Crystal record: TiZrSnSe6 (P312)

TiZrSnSe6 was built from HfZrSnSe6 (P312; itself made from ZrSe2 by substitution) by replacing Hf by Ti.

The geometry is from r2SCAN+rVV10 (VASP, 450 eV cutoff) under symmetry constraints. Single-point runs followed with the hybrid HSE06 (VASP) and the hybrid PBEsol0 (VASP). Values from rev-vdW-DF2 (VASP) follow a separate relaxation.

Computing times, on virtual CPUs of a shared Intel Xeon server
Method | k-points | One run
r2SCAN+rVV10 (VASP) | 4×4×4 | not given
rev-vdW-DF2 (VASP) | 4×4×4 | not given
TM (VASP) | 4×4×4 | not given
r2SCAN (GPAW) | 4×4×4 | 5.9 min on 2 CPUs
PBEsol0 (VASP) | 3×3×2 | not given
HSE06 (VASP) | 3×3×2 | not given
One run is the wall time to compute the 9-atom cell from scratch, at fixed geometry with those k-points, plus any analysis of its bands, orbitals and charges, which differs between methods.

PBEsol0 is a global hybrid on PBEsol.

The crystal is trigonal (P312). Its primitive cell in POSCAR format:
TiZrSnSe6
1.0
6.4828 0 0
-3.2414 5.6143 0
0 0 6.2035
Se Zr Sn Ti
6 1 1 1
Direct
0.349 0.0144 0.7494
0.349 0.3347 0.2506
0.6653 0.651 0.7494
0.6653 0.0144 0.2506
0.9856 0.3347 0.7494
0.9856 0.651 0.2506
0.3333 0.6667 0
0 0 0
0.6667 0.3333 0

Zr has 6 Se at 2.70 Å; Ti has 6 Se at 2.58 Å; Sn has 6 Se at 2.71 Å.

Property | Method and value
Band gap (eV) | r2SCAN+rVV10 gives 0.08, HSE06 gives 0.47, rev-vdW-DF2 gives 0.00, PBEsol0 gives 1.05
Formation energy (eV/atom) | r2SCAN+rVV10 gives −1.043, rev-vdW-DF2 gives −0.885
Volume per atom (Å³) | r2SCAN+rVV10 gives 25.09, rev-vdW-DF2 gives 24.53
Bulk modulus (GPa) | r2SCAN+rVV10 gives 33, rev-vdW-DF2 gives 33
Shear modulus (GPa) | r2SCAN+rVV10 gives 18, rev-vdW-DF2 gives 17
Highest TO phonon at Γ (cm⁻¹) | rev-vdW-DF2 gives 254

At 0 K, rev-vdW-DF2 finds no imaginary vibration at the zone centre.